Relaxed structures: Fe6Co4PdNi

One point defect at a time was put into Fe6Co4PdNi: Pd-on-Co antisite (site 1 of 2); Co vacancy (site 2 of 2); N interstitial. The perfect cell has 24 atoms. Its lattice was held, and the atoms relaxed.

Fe6Co4PdNi (P2/m), spin-polarized, relaxed in PBEsol:
{"group": "P2/m", "cell": {"a": 6.134, "b": 3.035, "c": 7.748, "beta": 108.52}, "sites": [["Co", "2n", 0.3242, 0.5, 0.8293], ["Co", "2n", 0.3324, 0.5, 0.3348], ["Fe", "2m", 0.0047, 0, 0.2639], ["Fe", "2m", 0.3353, 0, 0.5829], ["Fe", "2m", 0.3531, 0, 0.0899], ["Ni", "1f", 0, 0.5, 0.5], ["Pd", "1b", 0, 0.5, 0]]}

A neutral Pd-on-Co antisite (site 1 of 2) in Fe6Co4PdNi (P2/m), 24-atom cell, spin-polarized, relaxed in PBEsol:
24
Lattice="0 -6.0691 0 6.1335 0 -0.003 -2.457 3.0345 7.3482" pbc="T T T"
Pd 0.057 -4.552 0.038
Fe 1.973 -3.068 0.717
Fe 1.973 0.033 0.717
Co 3.736 -1.517 1.233
Co 3.759 -4.552 1.283
Fe -0.617 -3.028 1.935
Fe -0.617 -0.006 1.935
Co 1.232 -1.517 2.429
Co 1.211 -4.552 2.491
Fe 3.055 -3.05 3.064
Fe 3.055 0.015 3.064
Ni 4.874 -1.517 3.632
Ni -1.201 1.517 3.692
Fe 0.622 -2.965 4.24
Fe 0.622 -0.07 4.24
Co 2.432 -1.517 4.865
Co 2.411 1.517 4.899
Fe 4.211 -2.99 5.371
Fe 4.211 -0.045 5.371
Co -0.054 -1.517 6.097
Pd -0.061 1.517 6.075
Fe 1.776 -2.955 6.71
Fe 1.776 -0.079 6.71
Pd -2.453 1.517 7.339

A neutral Co vacancy (site 2 of 2) in Fe6Co4PdNi (P2/m), 24-atom cell, spin-polarized, relaxed in PBEsol:
23
Lattice="0 -6.0691 0 6.1335 0 -0.003 -2.457 3.0345 7.3482" pbc="T T T"
Pd 0.014 -1.517 0.028
Fe 1.951 -3.078 0.714
Fe 1.951 0.044 0.714
Co 3.771 -4.552 1.239
Co 3.752 -1.517 1.272
Fe -0.533 -3.088 1.981
Fe -0.533 0.054 1.981
Co 1.227 -1.517 2.464
Fe 2.979 -3.092 3.034
Fe 2.979 0.058 3.034
Ni 4.881 -1.517 3.632
Ni 4.828 1.517 3.691
Fe 0.624 -3.096 4.231
Fe 0.624 0.061 4.231
Co 2.445 -1.517 4.855
Co 2.451 1.517 4.912
Fe 4.293 -3.023 5.398
Fe 4.293 -0.012 5.398
Co -0.036 -1.517 6.064
Co -0.06 1.517 6.121
Fe 1.726 -3.039 6.679
Fe 1.726 0.004 6.679
Pd -2.451 -1.517 7.328

A neutral N interstitial in Fe6Co4PdNi (P2/m), 24-atom cell, spin-polarized, relaxed in PBEsol:
25
Lattice="0 -6.0691 0 6.1335 0 -0.003 -2.457 3.0345 7.3482" pbc="T T T"
Pd 6.067 -4.535 0.039
Pd 6.067 -1.534 0.039
Fe 1.959 -3.035 0.686
Fe 1.841 0 0.788
Co 3.671 -4.624 1.312
Co 3.671 -1.445 1.312
Fe 5.412 -3.035 1.904
Fe -0.652 0 2.021
Co 1.145 -4.533 2.504
Co 1.145 -1.536 2.504
Fe 2.971 -3.035 3.039
Fe 2.986 0 3.161
Ni 4.836 -4.478 3.669
Ni 4.836 -1.591 3.669
Fe 0.585 -3.035 4.272
Fe 0.524 0 4.359
Co 2.377 -1.534 4.919
Co 2.377 1.534 4.919
Fe 4.131 -3.035 5.422
Fe 4.233 0 5.38
Co -0.143 -1.792 6.144
Co -0.143 1.792 6.144
N -0.149 0 6.158
Fe 1.631 0 6.724
Fe 1.729 -3.035 6.759
